Relaxed structures: ScTiSi

In ScTiSi, one Ti atom in 8 was replaced by V or Ta. All runs used one cell of 24 atoms, in which the atoms and the lattice relaxed.

ScTiSi (P4/nmm), relaxed in r2SCAN (VASP):
{"group": "P4/nmm", "origin": 2, "cell": {"a": 3.892, "c": 7.207}, "sites": [["Sc", "2c", 0.25, 0.25, 0.3444], ["Si", "2c", 0.25, 0.25, 0.7434], ["Ti", "2a", 0.25, 0.75, 0]]}

ScTiSi (P4/nmm), relaxed in OFR2 (VASP):
{"group": "P4/nmm", "origin": 2, "cell": {"a": 3.869, "c": 7.166}, "sites": [["Sc", "2c", 0.25, 0.25, 0.3442], ["Si", "2c", 0.25, 0.25, 0.7426], ["Ti", "2a", 0.25, 0.75, 0]]}

V substituting for Ti in ScTiSi (P4/nmm), 1 in 8, relaxed in r2SCAN (VASP):
{"group": "I-4m2", "cell": {"a": 7.751, "c": 14.386}, "sites": [["Sc", "8i", 0, 0.2487, 0.3281], ["Sc", "8i", 0, 0.25, 0.8275], ["Si", "8i", 0, 0.2459, 0.1284], ["Si", "8i", 0, 0.2506, 0.6268], ["Ti", "2b", 0, 0, 0.5], ["Ti", "4f", 0, 0.5, 0.0017], ["Ti", "8g", 0.2444, 0.2444, 0], ["V", "2a", 0, 0, 0]]}

V substituting for Ti in ScTiSi (P4/nmm), 1 in 8, relaxed in PBEsol (VASP):
{"group": "I-4m2", "cell": {"a": 7.647, "c": 14.316}, "sites": [["Sc", "8i", 0, 0.2492, 0.3274], ["Sc", "8i", 0, 0.2504, 0.8265], ["Si", "8i", 0, 0.2455, 0.1287], ["Si", "8i", 0, 0.2505, 0.6272], ["Ti", "2b", 0, 0, 0.5], ["Ti", "4f", 0, 0.5, 0.0017], ["Ti", "8g", 0.2447, 0.2447, 0], ["V", "2a", 0, 0, 0]]}

V substituting for Ti in ScTiSi (P4/nmm), 1 in 8, relaxed in OFR2 (VASP):
{"group": "I-4m2", "cell": {"a": 7.706, "c": 14.302}, "sites": [["Sc", "8i", 0, 0.2487, 0.3282], ["Sc", "8i", 0, 0.25, 0.8276], ["Si", "8i", 0, 0.2459, 0.1288], ["Si", "8i", 0, 0.2506, 0.6273], ["Ti", "2b", 0, 0, 0.5], ["Ti", "4f", 0, 0.5, 0.0016], ["Ti", "8g", 0.2445, 0.2445, 0], ["V", "2a", 0, 0, 0]]}

Ta substituting for Ti in ScTiSi (P4/nmm), 1 in 8, relaxed in r2SCAN (VASP):
{"group": "I-4m2", "cell": {"a": 7.789, "c": 14.432}, "sites": [["Sc", "8i", 0, 0.2485, 0.3279], ["Sc", "8i", 0, 0.2506, 0.8274], ["Si", "8i", 0, 0.2501, 0.628], ["Si", "8i", 0, 0.2502, 0.1289], ["Ta", "2a", 0, 0, 0], ["Ti", "2b", 0, 0, 0.5], ["Ti", "4f", 0, 0.5, 0.0003], ["Ti", "8g", 0.2499, 0.2499, 0.5]]}

Ta substituting for Ti in ScTiSi (P4/nmm), 1 in 8, relaxed in PBEsol (VASP):
{"group": "I-4m2", "cell": {"a": 7.687, "c": 14.361}, "sites": [["Sc", "8i", 0, 0.2485, 0.3271], ["Sc", "8i", 0, 0.2502, 0.8266], ["Si", "8i", 0, 0.2502, 0.6285], ["Si", "8i", 0, 0.2508, 0.1293], ["Ta", "2a", 0, 0, 0], ["Ti", "2b", 0, 0, 0.5], ["Ti", "4f", 0, 0.5, 0.0001], ["Ti", "8g", 0.2495, 0.2495, 0.5]]}

Ta substituting for Ti in ScTiSi (P4/nmm), 1 in 8, relaxed in OFR2 (VASP):
{"group": "I-4m2", "cell": {"a": 7.744, "c": 14.349}, "sites": [["Sc", "8i", 0, 0.2484, 0.328], ["Sc", "8i", 0, 0.2504, 0.8275], ["Si", "8i", 0, 0.2502, 0.6284], ["Si", "8i", 0, 0.2505, 0.1295], ["Ta", "2a", 0, 0, 0], ["Ti", "2b", 0, 0, 0.5], ["Ti", "4f", 0, 0.5, 0.0003], ["Ti", "8g", 0.25, 0.25, 0.5]]}
